Relaxed structures: CsPbBr3

In CsPbBr3, every Br atom was replaced by F, Cl or I. Each began in the structure of CsPbBr3, and the atoms and the lattice relaxed within its symmetry.

CsPbF3 (Pm-3m), unstable to distortion according to a learned potential, relaxed in PBEsol+D3 (GPAW):
{"group": "Pm-3m", "cell": {"a": 4.776}, "sites": [["Cs", "1a", 0, 0, 0], ["F", "3c", 0, 0.5, 0.5], ["Pb", "1b", 0.5, 0.5, 0.5]]}

CsPbF3 (Pm-3m), unstable to distortion according to a learned potential, relaxed in LDA (CP2K):
{"group": "Pm-3m", "cell": {"a": 4.703}, "sites": [["Cs", "1a", 0, 0, 0], ["F", "3c", 0, 0.5, 0.5], ["Pb", "1b", 0.5, 0.5, 0.5]]}

CsPbCl3 (Pm-3m), unstable to distortion according to a learned potential, relaxed in PBEsol+D3 (GPAW):
{"group": "Pm-3m", "cell": {"a": 5.582}, "sites": [["Cl", "3c", 0, 0.5, 0.5], ["Cs", "1a", 0, 0, 0], ["Pb", "1b", 0.5, 0.5, 0.5]]}

CsPbI3 (Pm-3m), unstable to distortion according to a learned potential, relaxed in PBEsol+D3 (GPAW):
{"group": "Pm-3m", "cell": {"a": 6.198}, "sites": [["Cs", "1a", 0, 0, 0], ["I", "3c", 0, 0.5, 0.5], ["Pb", "1b", 0.5, 0.5, 0.5]]}

CsPbCl3 (Pm-3m), held on the lattice of CsPbBr3, relaxed in r2SCAN (VASP):
{"group": "Pm-3m", "cell": {"a": 5.944}, "sites": [["Cl", "3c", 0, 0.5, 0.5], ["Cs", "1a", 0, 0, 0], ["Pb", "1b", 0.5, 0.5, 0.5]]}

CsPbCl3 (Pm-3m), held on the lattice of CsPbBr3, relaxed in PBEsol (VASP):
{"group": "Pm-3m", "cell": {"a": 5.882}, "sites": [["Cl", "3c", 0, 0.5, 0.5], ["Cs", "1a", 0, 0, 0], ["Pb", "1b", 0.5, 0.5, 0.5]]}

CsPbCl3 (Pm-3m), held on the lattice of CsPbBr3, relaxed in PBEsol+D3 (GPAW):
{"group": "Pm-3m", "cell": {"a": 5.823}, "sites": [["Cl", "3c", 0, 0.5, 0.5], ["Cs", "1a", 0, 0, 0], ["Pb", "1b", 0.5, 0.5, 0.5]]}

CsPbCl3 (Pm-3m), held on the lattice of CsPbBr3, relaxed in LDA (CP2K):
{"group": "Pm-3m", "cell": {"a": 5.772}, "sites": [["Cl", "3c", 0, 0.5, 0.5], ["Cs", "1a", 0, 0, 0], ["Pb", "1b", 0.5, 0.5, 0.5]]}
